Relaxed structures from a DFT study of Bi on Mg's site in MgO (Fm-3m)

They can include metastable forms and reference structures, such as a clean host or a free molecule. Learned potentials proposed many of the starting structures, and made any amorphous part.

A periodic cell (BiMg38O39, charge -1), relaxed in HSE06:
78
Lattice="-6.306 4.204 6.306 -6.306 -6.306 4.204 6.306 4.204 6.306" pbc="T T T"
O -2.13 -2.121 2.1
Mg -2.183 0.003 2.161
O -0.139 -0.14 2.344
Mg -4.237 -4.228 4.186
O -4.212 -2.109 4.196
Mg -2.124 -2.108 4.203
Mg -4.225 -0.007 4.222
O -2.155 -0.006 4.239
O -4.21 2.08 4.181
Mg -2.101 2.099 4.202
O -0.003 2.112 4.191
Mg 2.089 2.101 4.201
Mg -0.026 0.003 4.258
O -3.934 4.04 6.174
Mg -6.322 -4.219 6.267
O -4.211 -4.212 6.295
O -6.302 -2.114 6.294
Mg -4.198 -2.125 6.294
O -2.107 -2.125 6.302
Mg -6.298 -0.091 6.331
O -4.168 -0.071 6.31
Mg -2.102 -0.032 6.307
O 0.004 0.031 6.266
Mg -4.131 2.019 6.307
O -2.052 2.048 6.3
Mg 0.004 2.102 6.285
O 2.095 2.1 6.299
Mg -2.029 4.186 6.287
O -6.144 1.806 6.449
Mg -0.01 0.071 8.341
O -8.364 -2.104 8.355
Mg -6.305 -2.119 8.388
O -4.22 -2.117 8.398
Mg -2.107 -2.099 8.425
Mg -8.411 -0.008 8.406
Mg -4.219 -0.014 8.407
O -2.134 -0.004 8.384
O -4.186 2.102 8.425
Mg -2.103 2.114 8.4
Mg 2.09 2.107 8.402
O -0.005 2.156 8.35
Mg -4.216 4.196 8.381
O -2.101 4.215 8.409
Mg -0.016 4.218 8.42
O -6.317 -0.058 8.458
Mg -6.311 2.028 8.467
O 2.043 4.204 8.453
O -0.174 0.289 10.361
O -6.314 -2.104 10.506
Mg -4.294 -2.087 10.521
O -8.417 -0.001 10.508
Mg -6.326 -0.003 10.522
O -4.27 0.051 10.507
Mg -2.191 0.081 10.501
O -6.327 2.067 10.54
Mg -4.22 2.131 10.5
O -2.154 2.169 10.497
Mg -0.023 2.189 10.477
O -4.216 4.223 10.506
Mg -2.125 4.223 10.512
O -0.02 4.213 10.514
O -2.112 6.308 10.509
Mg 0.002 6.315 10.538
O -2.39 -1.937 10.636
Mg -6.296 2.096 12.547
Mg -8.411 -0.004 12.605
O -6.318 -0.013 12.616
Mg -4.219 0 12.605
O -2.11 0.019 12.627
O -4.167 2.105 12.568
Mg -2.097 2.106 12.586
Mg -4.199 4.207 12.605
O -2.11 4.208 12.612
Mg -2.087 6.325 12.62
Bi -0.013 8.394 12.602
O -6.18 2.241 14.46
Mg -4.138 2.096 14.647
O -4.192 4.22 14.707

A periodic cell (BiMg38O39, charge +3), relaxed in DD-RSH-CAM:
78
Lattice="-6.306 4.204 6.306 -6.306 -6.306 4.204 6.306 4.204 6.306" pbc="T T T"
O 0.002 0.003 2.04
O -2.087 -2.087 2.084
Mg -2.188 0.002 2.181
Mg -4.115 -4.122 4.196
O -4.212 -2.098 4.196
Mg -2.098 -2.094 4.2
Mg -4.205 -0.002 4.21
O -2.092 0.002 4.204
O -4.216 2.115 4.217
Mg -2.096 2.102 4.205
O 0.001 2.091 4.202
Mg 2.099 2.101 4.205
Mg 0.001 0.01 4.265
O -4.216 -4.221 6.285
O -6.305 -2.108 6.286
Mg -4.206 -2.104 6.291
O -2.092 -2.108 6.297
Mg -6.305 -0.069 6.314
O -4.212 -0.007 6.305
Mg -2.098 -0.012 6.301
O 0.001 -0.018 6.304
Mg -4.114 2.015 6.305
O -2.095 2.106 6.306
Mg 0.001 2.107 6.294
O 2.096 2.106 6.306
O -6.305 2.155 6.308
O -4.257 4.202 6.302
Mg -2.028 4.202 6.302
O 0 4.202 6.302
Mg 2.028 4.202 6.302
O 4.255 4.202 6.302
Mg -6.305 -4.123 6.384
Mg -2.188 -2.107 8.32
Mg 0.001 0.08 8.319
O -8.401 -2.108 8.409
Mg -6.305 -2.097 8.411
O -4.209 -2.109 8.409
Mg -8.402 -0.007 8.405
O -6.305 -0.005 8.394
Mg -4.208 -0.007 8.405
O -2.088 -0.019 8.417
O -4.217 2.117 8.389
Mg -2.096 2.105 8.402
O 0.001 2.102 8.413
Mg 2.099 2.106 8.402
O -2.094 4.206 8.398
Mg 0.001 4.194 8.397
O 2.097 4.207 8.398
Mg -6.305 2.018 8.489
Mg -4.115 4.205 8.489
Mg 0.001 6.222 10.424
Bi -0.002 -2.102 10.503
O 0.002 -0.053 10.501
O -8.401 -0.008 10.502
Mg -6.305 -0.009 10.513
O -4.209 -0.008 10.502
Mg -2.188 0.081 10.502
O -6.305 2.115 10.503
Mg -4.205 2.11 10.506
O -2.092 2.105 10.502
Mg 0.001 2.17 10.494
O -4.211 4.206 10.511
Mg -2.098 4.201 10.516
O 0.001 4.208 10.522
O -2.088 6.318 10.523
Mg -6.305 2.088 12.541
Mg -8.402 -0.004 12.603
O -6.305 0.007 12.605
Mg -4.207 -0.003 12.603
O -2.088 -0.016 12.591
O -4.211 2.096 12.602
Mg -2.098 2.101 12.597
Mg -4.205 4.191 12.607
O -2.091 4.198 12.611
Mg -2.189 6.221 12.611
Mg -4.116 2.097 14.625
O -4.216 4.186 14.724
O -6.304 2.095 14.764

A periodic cell (BiMg38O39, charge +2, net moment 1 μB), relaxed in DD-RSH-CAM:
78
Lattice="-6.306 4.204 6.306 -6.306 -6.306 4.204 6.306 4.204 6.306" pbc="T T T"
O -2.094 -2.093 2.082
Mg -2.183 -0.001 2.169
O -0.002 -0.001 2.152
Mg -4.128 -4.132 4.192
O -4.205 -2.096 4.19
Mg -2.101 -2.096 4.198
Mg -4.21 -0.007 4.205
O -2.107 0.001 4.205
Mg -0.002 0.006 4.245
O -4.216 2.109 4.207
Mg -2.099 2.1 4.201
O -0.002 2.102 4.202
Mg 2.094 2.1 4.201
O -4.216 -4.219 6.285
O -6.308 -2.101 6.293
Mg -4.21 -2.102 6.287
O -2.107 -2.111 6.288
Mg -6.309 -0.053 6.308
O -4.205 -0.013 6.302
Mg -2.101 -0.014 6.294
O -0.002 -0.009 6.293
O -6.309 2.04 6.301
Mg -4.128 2.023 6.3
O -2.094 2.094 6.301
Mg -0.002 2.105 6.288
O 2.089 2.094 6.301
Mg -6.308 -4.131 6.372
Mg -2.182 -2.108 8.324
Mg -0.002 0.069 8.323
O -8.4 -2.11 8.395
Mg -6.308 -2.097 8.406
O -4.217 -2.11 8.395
Mg -8.405 -0.01 8.401
O -6.308 -0.011 8.403
Mg -4.212 -0.01 8.401
O -2.095 -0.016 8.41
O -4.216 2.111 8.388
Mg -2.099 2.104 8.398
O -0.002 2.105 8.396
Mg 2.094 2.104 8.398
O -2.093 4.204 8.403
Mg -0.002 4.191 8.392
O 2.088 4.204 8.403
Mg -6.308 2.024 8.476
Mg -4.128 4.203 8.475
Mg -0.002 6.227 10.427
O -10.452 -2.106 10.501
Mg -8.355 -2.106 10.501
O -6.308 -2.106 10.501
Mg -4.261 -2.106 10.501
O -2.164 -2.106 10.502
O -8.4 0 10.497
Mg -6.308 -0.011 10.51
O -4.217 0 10.497
Mg -2.183 0.072 10.498
O -0.002 0.055 10.498
O -6.308 2.103 10.506
Mg -4.21 2.108 10.505
O -2.106 2.108 10.496
Mg -0.002 2.148 10.491
O -4.204 4.205 10.511
Mg -2.101 4.197 10.511
O -0.002 4.196 10.506
O -2.095 6.313 10.514
Mg -8.405 -0.005 12.597
O -6.308 -0.008 12.596
Mg -4.212 -0.006 12.597
O -2.094 -0.015 12.591
Mg -6.308 2.088 12.553
O -4.204 2.093 12.594
Mg -2.1 2.101 12.593
Mg -4.21 4.19 12.6
O -2.106 4.191 12.608
Mg -2.183 6.227 12.606
O -6.309 2.095 14.645
Mg -4.129 2.095 14.63
O -4.216 4.188 14.716
Bi -6.308 2.1 16.802

A periodic cell (BiMg38O39, charge +1), relaxed in DD-RSH-CAM:
78
Lattice="-6.306 4.204 6.306 -6.306 -6.306 4.204 6.306 4.204 6.306" pbc="T T T"
O -2.104 -2.094 2.09
Mg -2.18 0.002 2.163
O -0.008 0 2.248
Mg -4.142 -4.139 4.195
O -4.198 -2.089 4.193
Mg -2.105 -2.092 4.204
Mg -4.216 -0.007 4.211
O -2.124 0.005 4.214
Mg -0.008 0.009 4.249
O -4.218 2.107 4.21
Mg -2.101 2.101 4.208
O -0.008 2.117 4.213
Mg 2.086 2.101 4.209
O -4.218 -4.213 6.292
O -6.314 -2.095 6.308
Mg -4.216 -2.099 6.29
O -2.124 -2.111 6.287
Mg -6.314 -0.052 6.313
O -4.198 -0.017 6.309
Mg -2.105 -0.013 6.296
O -0.008 0.004 6.292
O -6.314 1.948 6.305
Mg -4.142 2.034 6.306
O -2.093 2.085 6.308
Mg -0.008 2.106 6.294
O 2.077 2.085 6.308
Mg -6.314 -4.14 6.367
Mg -2.179 -2.108 8.337
Mg -0.008 0.063 8.337
O -8.399 -2.11 8.388
Mg -6.314 -2.096 8.409
O -4.229 -2.11 8.389
Mg -8.407 -0.011 8.405
O -6.314 -0.015 8.42
Mg -4.22 -0.011 8.404
O -2.104 -0.012 8.411
O -4.218 2.11 8.396
Mg -2.101 2.109 8.403
O -0.008 2.113 8.387
Mg 2.086 2.109 8.403
O -2.093 4.208 8.419
Mg -0.008 4.194 8.398
O 2.077 4.208 8.419
Mg -6.314 2.035 8.47
Mg -4.142 4.207 8.47
Mg -0.008 6.238 10.441
O -10.368 -2.104 10.506
Mg -8.363 -2.104 10.506
O -6.314 -2.104 10.506
Mg -4.266 -2.104 10.505
O -2.261 -2.103 10.507
Bi -0.008 -2.103 10.505
O -8.399 0.013 10.5
Mg -6.314 -0.008 10.513
O -4.229 0.014 10.499
Mg -2.18 0.064 10.501
O -0.007 0.149 10.503
O -6.314 2.095 10.515
Mg -4.216 2.112 10.51
O -2.124 2.114 10.498
Mg -0.008 2.15 10.495
O -4.198 4.209 10.52
Mg -2.105 4.197 10.517
O -0.008 4.193 10.499
O -2.104 6.312 10.516
Mg -8.407 -0.003 12.598
O -6.314 -0.019 12.595
Mg -4.221 -0.003 12.598
O -2.104 -0.009 12.598
Mg -6.314 2.089 12.557
O -4.198 2.094 12.593
Mg -2.105 2.105 12.596
Mg -4.216 4.191 12.603
O -2.124 4.188 12.615
Mg -2.179 6.238 12.612
O -6.314 2.099 14.558
Mg -4.142 2.096 14.643
O -4.217 4.192 14.716

A periodic cell (BiMg38O39, net moment 1 μB), relaxed in DD-RSH-CAM:
78
Lattice="-6.306 4.204 6.306 -6.306 -6.306 4.204 6.306 4.204 6.306" pbc="T T T"
O -2.122 -2.112 2.099
Mg -2.178 -0.001 2.167
O -0.084 -0.101 2.32
Mg -4.185 -4.173 4.184
O -4.205 -2.097 4.194
Mg -2.116 -2.102 4.204
Mg -4.221 -0.007 4.216
O -2.144 0 4.23
O -4.218 2.095 4.196
Mg -2.104 2.1 4.206
O -0.006 2.115 4.201
Mg 2.087 2.103 4.209
Mg -0.019 0.004 4.259
O -4.003 4.121 6.226
Mg -6.321 -4.179 6.324
O -4.222 -4.219 6.288
O -6.309 -2.105 6.301
Mg -4.21 -2.11 6.29
O -2.121 -2.12 6.292
Mg -6.304 -0.071 6.327
O -4.185 -0.041 6.31
Mg -2.108 -0.019 6.3
O -0.003 0.026 6.274
Mg -4.144 2.028 6.309
O -2.078 2.071 6.302
Mg -0.004 2.107 6.289
O 2.088 2.094 6.303
Mg -2.05 4.193 6.291
O -6.23 1.866 6.409
Mg -0.008 0.069 8.332
O -8.384 -2.109 8.37
Mg -6.311 -2.108 8.4
O -4.223 -2.115 8.391
Mg -2.143 -2.098 8.369
Mg -8.409 -0.011 8.406
O -6.314 -0.042 8.445
Mg -4.219 -0.014 8.407
O -2.124 -0.007 8.393
O -4.198 2.106 8.415
Mg -2.103 2.112 8.4
O -0.008 2.14 8.361
Mg 2.087 2.109 8.401
Mg -4.179 4.197 8.438
O -2.1 4.214 8.416
Mg -0.012 4.206 8.407
O 2.061 4.208 8.437
Mg -6.313 2.028 8.476
O -0.091 0.232 10.399
O -6.314 -2.104 10.506
Mg -4.272 -2.095 10.516
Bi -0.008 -2.099 10.501
O -8.409 0.005 10.505
Mg -6.318 -0.009 10.518
O -4.243 0.027 10.505
Mg -2.177 0.07 10.498
O -6.319 2.072 10.535
Mg -4.214 2.117 10.508
O -2.136 2.139 10.497
Mg -0.018 2.169 10.48
O -4.201 4.218 10.515
Mg -2.112 4.208 10.517
O -0.013 4.203 10.507
O -2.099 6.318 10.519
Mg 0 6.277 10.483
O -2.319 -2.023 10.581
Mg -6.303 2.094 12.549
Mg -8.409 -0.004 12.598
O -6.316 -0.018 12.606
Mg -4.218 -0.002 12.602
O -2.104 0.003 12.611
O -4.178 2.098 12.578
Mg -2.101 2.105 12.591
Mg -4.206 4.2 12.603
O -2.116 4.196 12.613
Mg -2.137 6.272 12.623
O -6.239 2.198 14.488
Mg -4.145 2.099 14.64
O -4.199 4.21 14.707

A periodic cell (BiMg38O39, charge -1, net moment 2 μB), relaxed in DD-RSH-CAM:
78
Lattice="-6.306 4.204 6.306 -6.306 -6.306 4.204 6.306 4.204 6.306" pbc="T T T"
O -2.142 -2.13 2.131
Mg -2.174 -0.018 2.154
O -0.117 -0.1 2.386
Mg -4.154 -4.152 4.175
O -4.174 -2.058 4.205
Mg -2.11 -2.088 4.209
Mg -4.218 0.008 4.228
O -2.154 0.014 4.249
O -4.214 2.103 4.209
Mg -2.103 2.102 4.207
O -0.009 2.122 4.205
Mg 2.086 2.098 4.204
Mg -0.02 0.008 4.274
Mg -6.313 -4.206 6.295
O -4.212 -4.21 6.303
O -6.307 -2.105 6.301
Mg -4.206 -2.108 6.294
O -2.124 -2.11 6.3
Mg -6.328 -0.09 6.33
O -4.204 -0.016 6.322
Mg -2.122 -0.009 6.311
O -0.016 0.031 6.27
Mg -4.204 2.1 6.309
O -2.094 2.087 6.308
Mg -0.012 2.098 6.293
O 2.047 2.058 6.294
Mg 2.002 4.19 6.311
Bi 6.294 4.199 6.304
O -6.412 1.798 6.413
O 3.888 4.106 6.406
Mg 0.014 0.053 8.347
O -8.366 -2.115 8.352
Mg -6.31 -2.115 8.388
O -4.23 -2.115 8.384
Mg -2.121 -2.111 8.405
Mg -8.409 -0.012 8.404
Mg -4.221 -0.015 8.407
O -2.117 -0.008 8.406
O -4.205 2.107 8.4
Mg -2.101 2.113 8.4
O -0.011 2.15 8.352
Mg 2.087 2.11 8.403
Mg -4.201 4.209 8.402
O -2.092 4.213 8.423
Mg -0.012 4.214 8.419
O -6.311 -0.051 8.455
Mg -6.336 2.047 8.46
O 2.044 4.213 8.456
O -10.21 -2.007 10.402
O 0.091 0.3 10.393
Mg -8.324 -2.091 10.496
O -6.314 -2.104 10.506
O -8.369 0.041 10.513
Mg -6.31 0 10.515
O -4.228 0.012 10.499
Mg -2.118 -0.002 10.498
O -6.306 2.067 10.537
Mg -4.2 2.107 10.495
O -2.118 2.114 10.485
Mg 0.006 2.188 10.477
O -4.198 4.208 10.508
Mg -2.116 4.206 10.513
O -0.015 4.203 10.505
O -2.109 6.308 10.504
Mg -0.008 6.303 10.513
Mg -6.302 2.09 12.532
Mg -8.407 0.001 12.603
O -6.313 -0.023 12.602
Mg -4.218 -0.004 12.599
O -2.107 -0.005 12.597
O -4.168 2.085 12.557
Mg -2.104 2.09 12.579
Mg -4.212 4.187 12.599
O -2.148 4.157 12.602
Mg -2.167 6.251 12.633
O -6.204 2.2 14.42
Mg -4.147 2.116 14.652
O -4.181 4.228 14.677

A periodic cell (BiMg38O39, charge -1), relaxed in DD-RSH-CAM:
78
Lattice="-6.306 4.204 6.306 -6.306 -6.306 4.204 6.306 4.204 6.306" pbc="T T T"
O -2.132 -2.123 2.1
Mg -2.187 0.003 2.165
O -0.146 -0.145 2.349
Mg -4.229 -4.221 4.185
O -4.211 -2.107 4.195
Mg -2.124 -2.109 4.202
Mg -4.224 -0.008 4.221
O -2.157 -0.006 4.239
O -4.211 2.077 4.178
Mg -2.101 2.1 4.201
O -0.004 2.115 4.194
Mg 2.085 2.101 4.202
Mg -0.028 0.003 4.254
O -3.925 4.03 6.168
Mg -6.324 -4.205 6.273
O -4.21 -4.209 6.296
O -6.302 -2.104 6.296
Mg -4.198 -2.12 6.293
O -2.107 -2.127 6.299
Mg -6.294 -0.085 6.334
O -4.164 -0.07 6.309
Mg -2.104 -0.032 6.304
O 0.003 0.034 6.26
Mg -4.127 2.017 6.308
O -2.052 2.046 6.299
Mg -0.001 2.101 6.286
O 2.09 2.1 6.299
Mg -2.031 4.185 6.284
O -6.129 1.799 6.46
Mg -0.012 0.074 8.335
O -0.007 2.155 8.347
O -8.363 -2.103 8.353
Mg -6.307 -2.115 8.388
O -4.224 -2.118 8.398
Mg -2.119 -2.101 8.416
Mg -8.411 -0.007 8.406
Mg -4.219 -0.014 8.406
O -2.138 -0.006 8.379
O -4.182 2.104 8.43
Mg -2.103 2.113 8.401
Mg 2.089 2.106 8.402
Mg -4.206 4.197 8.388
O -2.096 4.215 8.41
Mg -0.013 4.214 8.419
O -6.316 -0.057 8.461
Mg -6.309 2.027 8.471
O 2.042 4.202 8.456
O -0.187 0.296 10.352
O -6.315 -2.104 10.506
Mg -4.293 -2.084 10.524
O -8.412 0 10.509
Mg -6.322 -0.002 10.521
O -4.271 0.054 10.509
Mg -2.195 0.085 10.5
O -6.325 2.066 10.545
Mg -4.217 2.131 10.504
O -2.156 2.169 10.499
Mg -0.026 2.182 10.475
O -4.215 4.224 10.509
Mg -2.125 4.218 10.513
O -0.019 4.202 10.512
O -2.116 6.304 10.506
Mg 0.002 6.3 10.53
O -2.4 -1.924 10.646
Mg -8.408 -0.004 12.602
O -6.317 -0.016 12.614
Mg -4.218 -0.001 12.606
O -2.109 0.022 12.63
Mg -6.293 2.097 12.55
O -4.164 2.106 12.569
Mg -2.097 2.107 12.588
Mg -4.199 4.208 12.606
O -2.11 4.206 12.612
Mg -2.097 6.316 12.62
Bi -0.015 8.388 12.6
O -6.17 2.249 14.454
Mg -4.132 2.095 14.645
O -4.19 4.222 14.708

A periodic cell (BiMg38O39, atomic moments summing to 0.7 μB), relaxed in r2SCAN:
78
Lattice="-6.306 4.204 6.306 -6.306 -6.306 4.204 6.306 4.204 6.306" pbc="T T T"
O -2.105 -2.099 2.104
Mg -2.121 -0.006 2.124
O 0.082 -0.094 2.327
Mg -4.131 -4.138 4.194
O -4.172 -2.065 4.191
Mg -2.092 -2.086 4.197
Mg -4.192 0.007 4.21
O -2.101 0.013 4.209
O -4.204 2.113 4.211
Mg -2.088 2.102 4.207
O 0.006 2.114 4.202
Mg 2.104 2.1 4.205
Mg 0.018 0.006 4.266
O 3.99 4.125 6.228
Mg -6.293 -4.186 6.318
O -4.202 -4.204 6.304
O -6.304 -2.109 6.298
Mg -4.206 -2.102 6.284
O -2.126 -2.106 6.27
Mg -6.306 -0.077 6.325
O -4.191 -0.01 6.307
Mg -2.101 -0.004 6.299
O 0.003 0.022 6.279
Mg -4.174 2.075 6.313
O -2.087 2.094 6.303
Mg 0.003 2.105 6.291
O 2.077 2.072 6.303
Mg 2.041 4.194 6.292
O -6.378 1.863 6.401
Mg -2.159 -2.104 8.337
Mg 0.008 0.065 8.338
O -8.389 -2.115 8.393
Mg -6.302 -2.111 8.398
O -4.229 -2.109 8.371
Mg -8.393 -0.013 8.407
O -6.298 -0.042 8.441
Mg -4.202 -0.009 8.405
O -2.104 0.004 8.404
O -4.186 2.095 8.403
Mg -2.088 2.108 8.402
O 0.008 2.139 8.366
Mg 2.103 2.111 8.401
O -2.061 4.207 8.436
Mg 0.012 4.208 8.41
O 2.1 4.213 8.414
Mg -6.298 2.033 8.47
Mg -4.13 4.202 8.469
O 0.087 0.234 10.406
Mg -8.331 -2.096 10.515
O -6.298 -2.104 10.506
O -8.368 0.026 10.504
Mg -6.293 -0.007 10.516
O -4.203 0.004 10.504
Mg -2.116 0.024 10.493
O -6.293 2.076 10.529
Mg -4.189 2.102 10.508
O -2.099 2.108 10.5
Mg 0.016 2.174 10.482
O -4.165 4.204 10.537
Mg -2.085 4.2 10.523
O 0.014 4.207 10.509
O -2.088 6.302 10.503
Mg 0.003 6.285 10.489
O -10.28 -2.026 10.579
Mg -6.308 2.092 12.542
Mg -8.393 -0.002 12.602
O -6.296 -0.016 12.605
Mg -4.202 -0.004 12.6
O -2.085 -0.014 12.596
O -4.188 2.085 12.598
Mg -2.098 2.091 12.598
Mg -4.198 4.184 12.61
O -2.118 4.163 12.616
Mg -2.159 6.236 12.614
O -6.372 2.192 14.482
Mg -4.169 2.104 14.683
O -4.185 4.197 14.703
Bi -6.299 2.104 16.808
